Relaxed structures: Zr3PtS4Te4

In Zr3PtS4Te4, one S atom in 8 (site 1 of 4) was replaced by Cl, As or Br. All runs used one cell of 24 atoms, in which the atoms and the lattice relaxed.

Zr3PtS4Te4 (Pm), relaxed in r2SCAN+D3(BJ):
{"group": "Pm", "cell": {"a": 6.507, "b": 3.814, "c": 12.563, "beta": 90.51}, "sites": [["Pt", "1b", 0.4779, 0.5, 0.5011], ["S", "1a", 0.3248, 0, 0.8824], ["S", "1a", 0.3501, 0, 0.384], ["S", "1b", 0.1479, 0.5, 0.1053], ["S", "1b", 0.1867, 0.5, 0.6341], ["Te", "1a", 0.6548, 0, 0.6161], ["Te", "1a", 0.6597, 0, 0.1385], ["Te", "1b", 0.8154, 0.5, 0.8458], ["Te", "1b", 0.8274, 0.5, 0.3891], ["Zr", "1a", 0.001, 0, 0.9943], ["Zr", "1a", 0.0829, 0, 0.5164], ["Zr", "1b", 0.4714, 0.5, 0.993]]}

Zr3PtS4Te4 (Pm), relaxed in rVV10:
{"group": "Pm", "cell": {"a": 6.581, "b": 3.86, "c": 12.545, "beta": 90.46}, "sites": [["Pt", "1b", 0.4773, 0.5, 0.4993], ["S", "1a", 0.3253, 0, 0.8818], ["S", "1a", 0.3461, 0, 0.3793], ["S", "1b", 0.1465, 0.5, 0.1084], ["S", "1b", 0.1842, 0.5, 0.636], ["Te", "1a", 0.6575, 0, 0.6177], ["Te", "1a", 0.6593, 0, 0.1415], ["Te", "1b", 0.8153, 0.5, 0.8446], ["Te", "1b", 0.8308, 0.5, 0.3855], ["Zr", "1a", 0.0024, 0, 0.9957], ["Zr", "1a", 0.0858, 0, 0.5164], ["Zr", "1b", 0.4694, 0.5, 0.9938]]}

Cl substituting for S (site 1 of 4) in Zr3PtS4Te4 (Pm), 1 in 8, relaxed in r2SCAN+D3(BJ):
24
Lattice="-6.4912 3.8005 0.3539 6.4912 3.8005 -0.3539 0.6614 3.8005 -12.7013" pbc="T T T"
Zr 6.959 7.594 -13.04
Zr 0.467 7.608 -12.686
S 1.486 5.701 -11.346
S 1.496 9.501 -11.346
Te 4.823 7.606 -11.107
Te -1.669 7.596 -10.753
S 2.734 3.814 -8.064
S 2.734 7.588 -8.064
Te -0.334 9.501 -7.781
Te -0.577 5.701 -7.691
Pt 3.673 5.701 -6.832
Pt -2.863 5.701 -6.292
Zr 1.18 3.832 -6.202
Zr 1.18 7.57 -6.202
Te -1.694 3.719 -4.979
Te -1.694 7.683 -4.979
S -4.638 5.701 -4.415
Cl 1.21 5.701 -4.387
Te -1.477 1.9 -1.801
Te -1.491 5.701 -1.783
S 1.842 3.795 -1.508
S -4.65 3.806 -1.154
Zr 2.864 1.9 -0.166
Zr 2.866 5.701 -0.192

Cl substituting for S (site 1 of 4) in Zr3PtS4Te4 (Pm), 1 in 8, relaxed in rVV10:
24
Lattice="-6.5707 3.8479 0.3156 6.5707 3.8479 -0.3156 0.5957 3.8479 -12.6807" pbc="T T T"
Zr 7.001 7.687 -12.975
Zr 0.43 7.705 -12.659
S 1.438 5.772 -11.296
S 1.449 9.62 -11.295
Te 4.818 7.702 -11.04
Te -1.753 7.69 -10.724
S 2.696 3.867 -8.078
S 2.696 7.677 -8.078
Te -0.379 9.62 -7.81
Te -0.612 5.772 -7.72
Pt 3.649 5.772 -6.796
Pt -2.958 5.772 -6.309
Zr 1.143 3.873 -6.187
Zr 1.143 7.671 -6.187
Te -1.768 3.767 -4.943
Te -1.768 7.777 -4.943
S -4.787 5.772 -4.401
Cl 1.178 5.772 -4.361
Te -1.461 1.924 -1.834
Te -1.481 5.772 -1.81
S 1.896 3.842 -1.513
S -4.674 3.854 -1.197
Zr 2.913 5.772 -0.179
Zr 2.91 1.924 -0.147

As substituting for S (site 1 of 4) in Zr3PtS4Te4 (Pm), 1 in 8, relaxed in r2SCAN+D3(BJ):
24
Lattice="-6.5269 3.7915 0.0127 6.5269 3.7915 -0.0127 0.0232 3.7915 -12.5499" pbc="T T T"
S 1.022 5.687 -11.212
S 1.016 9.479 -11.209
Te -2.173 7.587 -10.792
Te 4.354 7.579 -10.805
S 2.284 3.807 -7.752
S 2.284 7.567 -7.752
Te -1.17 5.687 -7.707
Te 5.387 5.687 -7.739
Pt -3.432 5.687 -6.287
Pt 3.083 5.687 -6.299
Zr 0.525 3.787 -6.098
Zr 0.525 7.588 -6.098
Te -2.285 3.788 -4.838
Te -2.285 7.586 -4.838
S -5.314 5.687 -4.602
As 1.189 5.687 -4.423
Te -1.173 1.896 -1.925
Te -1.151 5.687 -1.923
S -4.373 3.789 -1.459
S 2.153 3.794 -1.471
Zr 3.1 1.896 -0.091
Zr 0.039 3.793 -0.06
Zr 3.112 5.687 -0.073
Zr -6.488 3.79 -0.047

As substituting for S (site 1 of 4) in Zr3PtS4Te4 (Pm), 1 in 8, relaxed in rVV10:
24
Lattice="-6.5965 3.8423 0.0104 6.5965 3.8423 -0.0104 0.019 3.8423 -12.5855" pbc="T T T"
S 1.016 5.764 -11.211
S 1.01 9.606 -11.207
Te -2.207 7.688 -10.792
Te 4.389 7.681 -10.802
S 2.291 3.861 -7.825
Te -1.155 5.764 -7.769
Te 5.471 5.764 -7.807
S 2.291 7.666 -7.825
Pt -3.469 5.764 -6.327
Pt 3.115 5.764 -6.337
Zr 0.545 3.832 -6.126
Zr 0.545 7.695 -6.126
Te -2.292 3.838 -4.838
Te -2.292 7.689 -4.838
S -5.391 5.764 -4.604
As 1.185 5.764 -4.408
Te -1.191 1.921 -1.937
Te -1.167 5.763 -1.933
S -4.419 3.839 -1.464
S 2.177 3.846 -1.474
Zr 3.115 1.921 -0.079
Zr 3.132 5.764 -0.057
Zr -6.553 3.84 -0.03
Zr 0.043 3.844 -0.041

Br substituting for S (site 1 of 4) in Zr3PtS4Te4 (Pm), 1 in 8, relaxed in r2SCAN+D3(BJ):
24
Lattice="-6.4919 3.805 0.3891 6.4919 3.805 -0.3891 0.7277 3.805 -12.8513" pbc="T T T"
Zr 6.991 7.604 -13.2
Zr 3.562 5.707 -12.998
Zr 0.499 7.616 -12.811
S 1.527 5.707 -11.474
S 1.535 9.512 -11.478
Te 4.869 7.617 -11.248
Te -1.623 7.603 -10.859
S 2.798 3.813 -8.192
S 2.798 7.602 -8.192
Te -0.295 9.512 -7.91
Te -0.518 5.707 -7.795
Pt 3.728 5.707 -6.961
Pt -2.794 5.707 -6.383
Zr 1.234 3.814 -6.338
Zr 1.234 7.601 -6.338
Te -1.621 3.719 -5.08
Te -1.621 7.696 -5.08
S -4.565 5.707 -4.501
Br 1.311 5.707 -4.35
Te -1.522 1.902 -1.769
Te -1.534 5.707 -1.75
S 1.806 3.795 -1.481
S -4.686 3.815 -1.092
Zr 2.838 5.707 -0.175

Br substituting for S (site 1 of 4) in Zr3PtS4Te4 (Pm), 1 in 8, relaxed in rVV10:
24
Lattice="-6.5692 3.8526 0.3683 6.5692 3.8526 -0.3683 0.6961 3.8526 -12.8362" pbc="T T T"
Zr 7.056 7.697 -13.162
Zr 3.567 5.779 -12.976
Zr 0.487 7.714 -12.794
S 1.507 5.779 -11.437
S 1.518 9.632 -11.44
Te 4.893 7.714 -11.202
Te -1.676 7.696 -10.834
S 2.784 3.867 -8.211
S 2.784 7.691 -8.211
Te -0.321 9.632 -7.935
Te -0.531 5.779 -7.819
Pt 3.725 5.779 -6.928
Pt -2.863 5.779 -6.389
Zr 1.222 3.852 -6.326
Zr 1.222 7.706 -6.326
Te -1.665 3.767 -5.034
Te -1.665 7.791 -5.034
S -4.683 5.779 -4.471
Br 1.309 5.779 -4.322
Te -1.519 1.926 -1.807
Te -1.535 5.779 -1.78
S 1.849 3.841 -1.495
S -4.721 3.864 -1.127
Zr 2.876 5.779 -0.175
